Tetragonal Ba3V2O5F2 from first principles

The starting structure is that of Ba3In2O5F2 (I4/mmm), with In replaced by V.

VASP relaxed the atoms and the lattice in PBE+U, with PBE PAW potentials (O, F, V_pv, Ba_sv_GW), a 520 eV cutoff, Gaussian smearing of 0.05 eV, U = 3.25 eV on V d and 4×4×4 k-points along the computed cell's own vectors. r2SCAN was run once at that geometry, with no U, from the same starting spins. The spins are collinear and spin–orbit coupling is left out, so no moment has an orbital part. An atom's moment is the part within a sphere round it, so the atoms' moments needn't add up to the cell's. In a test, such moments on V to Ni lay typically 0.2 to 0.4 μB from measured ordered moments. In a test, a search of spin orders like the one below ended with antiparallel spins for three in four known antiferromagnets, and with parallel ones for seven in eight ferromagnets.

Computing times, on virtual CPUs of a shared server
Method | k-points | Work | Runs | Total CPU time
PBE+U (VASP) | 4×4×4 | 1 cell of 24 atoms, relaxed | 10 | 9.8 h
r2SCAN (VASP) | 4×4×4 | 1 cell of 24 atoms, fixed geometry | 1 | 3 h
A total includes any relaxation, mostly from another method's geometry, and further runs for band edges, spin states, other properties or references, whose cells and meshes can differ.

The PBE+U formation energy is against the pure elements, each relaxed by the same method but with no U on V. It includes the fitted corrections of Wang et al. (2021) that the Materials Project uses: −0.687 eV for each O, −0.462 eV for each F and −1.700 eV for each V. In a test on known compounds, such values lay typically 0.05 eV per atom from measured enthalpies, and over 0.18 in one case of ten. It doesn't show whether the crystal is stable against other compounds.

The crystal is tetragonal (I4/mmm). Its 24-atom cell in POSCAR format:
Ba3V2O5F2
1.0
4.0412 4.0412 0
-4.0412 4.0412 0
-2.0206 2.0206 11.3083
O F V Ba
10 4 4 6
Direct
0.25 0.1513 0.1974
0.75 0.1513 0.1974
0 0 0
0.75 0.8487 0.8026
0.25 0.8487 0.8026
0.75 0.6513 0.1974
0.25 0.6513 0.1974
0.5 0.5 0
0.25 0.3487 0.8026
0.75 0.3487 0.8026
0.5 0.299 0.4019
0.5 0.701 0.5981
0 0.799 0.4019
0 0.201 0.5981
0.5 0.5889 0.8221
0.5 0.4111 0.1779
0 0.0889 0.8221
0 0.9111 0.1779
0.5 0 0
0.5 0.8255 0.349
0.5 0.1745 0.651
0 0.5 0
0 0.3255 0.349
0 0.6745 0.651

Spin moments in μB, in the same order of atoms:
PBE+U: 0.00 0.00 0.00 0.00 0.00 0.00 0.00 0.00 0.00 0.00 0.00 0.00 0.00 0.00 1.82 −1.82 −1.82 1.82 0.00 0.00 0.00 0.00 0.00 0.00
r2SCAN: 0.00 0.00 0.00 0.00 0.00 0.00 0.00 0.00 0.00 0.00 0.00 0.00 0.00 0.00 1.72 −1.72 −1.72 1.72 0.00 0.00 0.00 0.00 0.00 0.00

Property | Method and value
Net spin moment of the 24-atom cell | PBE+U gives 0.00 μB, r2SCAN gives 0.00 μB
Formation energy | PBE+U gives −3.142 eV/atom
Volume | PBE+U gives 15.39 Å³ per atom

In PBE+U the state given has antiparallel spins that cancel, and a gap at the computed k-points. Its spins started with sizes of 3 μB on V. The cell was doubled to hold this order. The crystal was first relaxed from a start with parallel spins, and two other patterns of signs were then tried at that geometry. The lower lay 37 meV per atom of V below the first state, so it was relaxed in its turn and is the one given. The first had parallel spins, with a net moment of 8.00 μB for this cell. An order that wasn't tried may lie lower. The relaxation kept the symmetry of the atoms and their starting spins. Any distortions of under 0.02 Å were then averaged out.